Tetragonal ZrVCu2Si4 from first principles

This crystal was derived from ZrVCu2Ge4 (P4mm) by replacing Ge by Si.

How was it computed?
The geometry is from PBEsol (420 eV cutoff) under symmetry constraints. Values from the hybrid HSE06 and the machine-learned potential PET-OMat-S follow a separate relaxation.

Computing times, on virtual CPUs of a shared AMD EPYC server
Method | k-points | One run
PBEsol | 10×10×4 | 50 s on 1 CPU
r2SCAN | 10×10×4 | 44 s on 1 CPU
HSE06 | 8×8×3 | 1.7 min on 2 CPUs
HSE12s | 8×8×3 | 1.9 min on 2 CPUs
PET-OMat-S | n/a | under 1 s on 1 CPU
PBEsol+DMFT (w2dynamics) | 10×10×4 | not given
One run is the wall time to compute the 8-atom cell from scratch, at fixed geometry with those k-points, plus any analysis of its bands, orbitals and charges, which differs between methods. DMFT's k-points and times are for primitive cells, which can have fewer atoms, and one run covers its bands and all the iterations of its loop.

HSE06 tends to make a metal's bands too wide and its moments too large, so a GGA is often nearer to measurement. The density of states is a broadened average over interpolated bands, and can be 20% or more from the value at the Fermi level itself.

Where are the atoms?
data_ZrVCu2Si4
_symmetry_space_group_name_H-M 'P4mm'
_symmetry_Int_Tables_number 99
_cell_length_a 3.571
_cell_length_b 3.571
_cell_length_c 8.634
_cell_angle_alpha 90
_cell_angle_beta 90
_cell_angle_gamma 90
loop_
_atom_site_label
_atom_site_fract_x
_atom_site_fract_y
_atom_site_fract_z
V1 0.5 0.5 0.4644
Cu1 0 0.5 0.7189
Si1 0 0 0.5357
Si2 0.5 0.5 0.9012
Si3 0 0.5 0.2514
Zr1 0 0 0.0043

What does the calculation predict?
Formation energy (eV/atom): PBEsol gives −0.489, HSE06 gives −0.431, PET-OMat-S gives −0.387
Volume per atom (Å³): PBEsol gives 13.76, HSE06 gives 13.94, PET-OMat-S gives 14.20
Bulk modulus (GPa): PBEsol gives 155, PET-OMat-S gives 137
Density of states at E_F (states/eV per atom): PBEsol gives 0.26, HSE06 gives 0.14
Shear modulus (GPa): PBEsol gives 105, PET-OMat-S gives 80
Debye temperature from elasticity (K): PBEsol gives 586, PET-OMat-S gives 519

It has no band gap in PBEsol. It has none in HSE06 or HSE12s either. Dynamical mean-field theory (PBEsol+DMFT in w2dynamics; U = 4.9 eV and J = 0.64 eV on V d) describes the paramagnet at 600 K. Such results depend on U and J. The paramagnet is a Fermi liquid. It has a mass enhancement of 1.1 and no large unscreened d moment.

What is known of its stability?
At 0 K, PBEsol finds no imaginary vibration at the zone centre.